Relaxed structures: LaTaO4

Films of LaTaO4 with (010) faces were cut to different thicknesses. Each has the bulk's composition, and bare surfaces. The in-plane lattice was held at the bulk's, and all atoms relaxed.

LaTaO4 (P2/c), relaxed in r2SCAN+D3(BJ)-ATM:
{"group": "P2/c", "cell": {"a": 5.313, "b": 5.7, "c": 5.472, "beta": 96.62}, "sites": [["La", "2e", 0, 0.2341, 0.75], ["O", "4g", 0.26, 0.1006, 0.1152], ["O", "4g", 0.2796, 0.4379, 0.4935], ["Ta", "2f", 0.5, 0.3177, 0.25]]}

The (010) surface of LaTaO4 (P2/c), 5.7 Å film, relaxed in r2SCAN+D3(BJ)-ATM:
12
Lattice="5.4716 0.0177 0 -0.6298 5.2752 0 0 0 17.5472" pbc="T T F"
O 0.13 1.573 6.481
O 1.976 3.711 6.481
La 4.104 0.013 7.319
Ta 1.053 2.642 7.64
O 2.45 1.42 8.326
O -0.344 3.864 8.326
O 5.186 1.429 9.222
O 2.392 3.873 9.222
Ta 3.789 2.651 9.907
La 1.368 0.004 10.228
O 2.866 1.582 11.066
O 4.712 3.72 11.066

The (010) surface of LaTaO4 (P2/c), 11.3 Å film, relaxed in r2SCAN+D3(BJ)-ATM:
24
Lattice="5.4716 0.0177 0 -0.6298 5.2752 0 0 0 23.2186" pbc="T T F"
O 0.177 1.541 6.467
O 1.929 3.743 6.467
La 4.104 0.013 7.286
Ta 1.053 2.642 7.645
O 2.5 1.436 8.331
O -0.394 3.848 8.331
O 5.236 1.495 9.152
O 2.342 3.806 9.152
Ta 3.789 2.651 9.821
La 1.368 0.004 10.258
O 3.151 1.398 11.035
O 4.427 3.903 11.035
O 0.415 1.39 12.184
O 1.691 3.895 12.184
La 4.104 0.013 12.961
Ta 1.053 2.642 13.398
O 2.5 1.487 14.067
O -0.394 3.798 14.067
O 5.235 1.445 14.887
O 2.342 3.857 14.887
Ta 3.789 2.651 15.574
La 1.368 0.004 15.932
O 2.913 1.55 16.751
O 4.664 3.752 16.751

The (010) surface of LaTaO4 (P2/c), 17.0 Å film, relaxed in r2SCAN+D3(BJ)-ATM:
36
Lattice="5.4716 0.0177 0 -0.6298 5.2752 0 0 0 28.8899" pbc="T T F"
O 0.18 1.539 6.453
O 1.926 3.745 6.453
La 4.104 0.013 7.271
Ta 1.053 2.642 7.631
O 2.503 1.438 8.318
O -0.397 3.846 8.318
O 5.237 1.495 9.135
O 2.341 3.807 9.135
Ta 3.789 2.651 9.801
La 1.368 0.004 10.247
O 3.161 1.398 11.022
O 4.416 3.904 11.022
O 0.453 1.374 12.171
O 1.653 3.91 12.171
La 4.104 0.013 12.933
Ta 1.053 2.642 13.4
O 2.523 1.483 14.086
O -0.417 3.801 14.086
O 5.259 1.492 14.804
O 2.319 3.81 14.804
Ta 3.789 2.651 15.49
La 1.368 0.004 15.957
O 3.189 1.383 16.719
O 4.389 3.919 16.719
O 0.425 1.389 17.868
O 1.681 3.895 17.868
La 4.104 0.013 18.643
Ta 1.053 2.642 19.089
O 2.501 1.486 19.755
O -0.395 3.798 19.755
O 5.238 1.447 20.572
O 2.339 3.855 20.572
Ta 3.789 2.651 21.259
La 1.368 0.004 21.619
O 2.916 1.548 22.437
O 4.662 3.754 22.437
